Relaxed structures: KHgC2N2I

One point defect at a time was put into KHgC2N2I: Hg-on-C antisite; I vacancy; I-on-Hg antisite. The perfect cell has 28 atoms. Its lattice was held, and the atoms relaxed.

KHgC2N2I (Cmcm), relaxed in r2SCAN:
{"group": "Cmcm", "cell": {"a": 4.443, "b": 16.214, "c": 9.688}, "sites": [["C", "8f", 0, 0.1211, 0.0563], ["Hg", "4a", 0, 0, 0], ["I", "4c", 0, 0.4461, 0.25], ["K", "4c", 0, 0.2384, 0.75], ["N", "8f", 0, 0.1902, 0.0865]]}

KHgC2N2I (Cmcm), relaxed in PBEsol:
{"group": "Cmcm", "cell": {"a": 4.343, "b": 16.313, "c": 9.564}, "sites": [["C", "8f", 0, 0.1197, 0.056], ["Hg", "4a", 0, 0, 0], ["I", "4c", 0, 0.447, 0.25], ["K", "4c", 0, 0.2371, 0.75], ["N", "8f", 0, 0.1888, 0.0871]]}

KHgC2N2I (Cmcm), relaxed in r2SCAN+rVV10:
{"group": "Cmcm", "cell": {"a": 4.393, "b": 15.98, "c": 9.542}, "sites": [["C", "8f", 0, 0.123, 0.0563], ["Hg", "4a", 0, 0, 0], ["I", "4c", 0, 0.4469, 0.25], ["K", "4c", 0, 0.2374, 0.75], ["N", "8f", 0, 0.1933, 0.0857]]}

A neutral I vacancy in KHgC2N2I (Cmcm), 28-atom cell, relaxed in r2SCAN:
27
Lattice="-2.2215 8.1072 0 8.8861 0 0 -4.443 0 -9.6878" pbc="T T T"
Hg -4.302 0.006 -9.659
Hg -2.363 8.077 -9.657
C -2.308 6.127 -9.108
C 2.31 6.159 -9.129
N 2.278 5.032 -8.854
N -2.27 5.01 -8.799
I 2.225 0.865 -7.266
K 4.399 3.89 -7.266
K 0.054 4.014 -7.266
N -2.27 5.01 -5.733
N 2.278 5.032 -5.678
C -2.308 6.127 -5.424
C 2.31 6.159 -5.403
Hg 4.584 0.006 -4.873
Hg -2.363 8.077 -4.875
C -0.14 1.937 -4.378
C 4.576 1.962 -4.349
N -0.125 3.057 -4.077
N 4.561 3.076 -4.024
K 2.223 4.214 -2.53
I -0.003 7.281 -2.513
K 6.666 4.214 -2.314
I 4.44 7.281 -2.331
N 0.118 3.076 -0.82
N 4.318 3.057 -0.767
C 4.303 1.937 -0.466
C 0.133 1.962 -0.495

A neutral I vacancy in KHgC2N2I (Cmcm), 28-atom cell, relaxed in PBEsol:
27
Lattice="-2.1715 8.1567 0 8.686 0 0 -4.343 0 -9.5639" pbc="T T T"
C -2.218 6.186 -9.002
C 2.223 6.223 -9.025
N -2.202 5.06 -8.689
N 2.21 5.092 -8.735
I 2.18 0.872 -7.173
K 4.295 3.934 -7.173
K 0.056 4.012 -7.173
N -2.202 5.06 -5.657
N 2.21 5.092 -5.611
C -2.218 6.186 -5.344
C 2.223 6.223 -5.32
Hg -2.227 8.117 -4.777
Hg 2.221 8.155 -4.758
C -0.094 1.92 -4.313
C 4.43 1.953 -4.282
N -0.098 3.048 -4.009
N 4.432 3.076 -3.964
K 2.172 4.242 -2.465
I 0.001 7.344 -2.46
K -2.171 4.242 -2.317
I 4.344 7.344 -2.322
N 4.245 3.048 -0.773
N 0.089 3.076 -0.818
C 4.249 1.92 -0.469
C 0.087 1.953 -0.5
Hg 2.116 8.117 -0.005
Hg -2.122 8.155 -0.024

A neutral I vacancy in KHgC2N2I (Cmcm), 28-atom cell, relaxed in r2SCAN+rVV10:
27
Lattice="-2.1964 7.9898 0 8.7855 0 0 -4.3927 0 -9.5417" pbc="T T T"
Hg -4.201 0.003 -9.482
Hg -2.388 7.976 -9.493
C -2.327 6.02 -8.969
C 2.328 6.033 -8.977
N -2.271 4.899 -8.676
N 2.282 4.902 -8.725
I 2.195 0.797 -7.156
K 4.364 3.745 -7.156
K 0.044 3.95 -7.156
N -2.271 4.899 -5.637
N 2.282 4.902 -5.588
C -2.327 6.02 -5.344
C 2.328 6.033 -5.335
Hg 4.584 0.003 -4.831
Hg -2.388 7.976 -4.82
C -0.166 1.953 -4.331
C 4.55 1.953 -4.29
N -0.126 3.075 -4.037
N 4.512 3.062 -3.953
K 2.198 4.181 -2.5
I -0.005 7.205 -2.523
K -2.195 4.181 -2.271
I 4.388 7.205 -2.248
N 0.119 3.062 -0.818
N 4.267 3.075 -0.734
C 0.158 1.953 -0.481
C 4.226 1.953 -0.44

A neutral I-on-Hg antisite in KHgC2N2I (Cmcm), 28-atom cell, spin-polarized, relaxed in r2SCAN:
{"group": "P-1", "cell": {"a": 8.406, "b": 8.886, "c": 10.658, "alpha": 65.36, "beta": 83.67, "gamma": 74.68}, "sites": [["C", "2i", 0.2384, 0.1566, 0.5733], ["C", "2i", 0.2398, 0.4759, 0.939], ["C", "2i", 0.2456, 0.6646, 0.5438], ["C", "2i", 0.273, 0.9467, 0.9514], ["Hg", "1c", 0, 0.5, 0], ["Hg", "2i", 0.0038, 0.7557, 0.4843], ["I", "1a", 0, 0, 0], ["I", "2i", 0.1124, 0.1116, 0.2684], ["I", "2i", 0.1136, 0.5643, 0.2664], ["K", "2i", 0.4808, 0.7565, 0.244], ["K", "2i", 0.4849, 0.2504, 0.2606], ["N", "2i", 0.3761, 0.4633, 0.9039], ["N", "2i", 0.3786, 0.1117, 0.5958], ["N", "2i", 0.3822, 0.6123, 0.5787], ["N", "2i", 0.4115, 0.9245, 0.9207]]}

A neutral I-on-Hg antisite in KHgC2N2I (Cmcm), 28-atom cell, spin-polarized, relaxed in PBEsol:
{"group": "P-1", "cell": {"a": 8.441, "b": 8.686, "c": 10.504, "alpha": 65.58, "beta": 83.89, "gamma": 75.09}, "sites": [["C", "2i", 0.235, 0.1568, 0.5733], ["C", "2i", 0.2369, 0.4764, 0.9385], ["C", "2i", 0.2437, 0.6667, 0.5419], ["C", "2i", 0.2705, 0.9462, 0.9537], ["Hg", "1c", 0, 0.5, 0], ["Hg", "2i", 0.0045, 0.7562, 0.4837], ["I", "1a", 0, 0, 0], ["I", "2i", 0.1081, 0.1146, 0.2672], ["I", "2i", 0.1094, 0.5643, 0.2658], ["K", "2i", 0.4798, 0.7567, 0.2447], ["K", "2i", 0.4806, 0.2518, 0.2602], ["N", "2i", 0.3731, 0.4643, 0.9021], ["N", "2i", 0.375, 0.1107, 0.5974], ["N", "2i", 0.3803, 0.6145, 0.5775], ["N", "2i", 0.4086, 0.9248, 0.921]]}

A neutral I-on-Hg antisite in KHgC2N2I (Cmcm), 28-atom cell, spin-polarized, relaxed in r2SCAN+rVV10:
{"group": "P-1", "cell": {"a": 8.286, "b": 8.785, "c": 10.504, "alpha": 65.28, "beta": 83.64, "gamma": 74.63}, "sites": [["C", "2i", 0.2438, 0.474, 0.9399], ["C", "2i", 0.244, 0.1569, 0.572], ["C", "2i", 0.2476, 0.6625, 0.5444], ["C", "2i", 0.276, 0.9476, 0.9494], ["Hg", "1c", 0, 0.5, 0], ["Hg", "2i", 0.0025, 0.756, 0.4837], ["I", "1a", 0, 0, 0], ["I", "2i", 0.111, 0.1105, 0.2689], ["I", "2i", 0.1128, 0.5666, 0.265], ["K", "2i", 0.4765, 0.7561, 0.2455], ["K", "2i", 0.4835, 0.2505, 0.2619], ["N", "2i", 0.3827, 0.46, 0.9058], ["N", "2i", 0.3863, 0.609, 0.5794], ["N", "2i", 0.387, 0.113, 0.5915], ["N", "2i", 0.4167, 0.926, 0.9183]]}
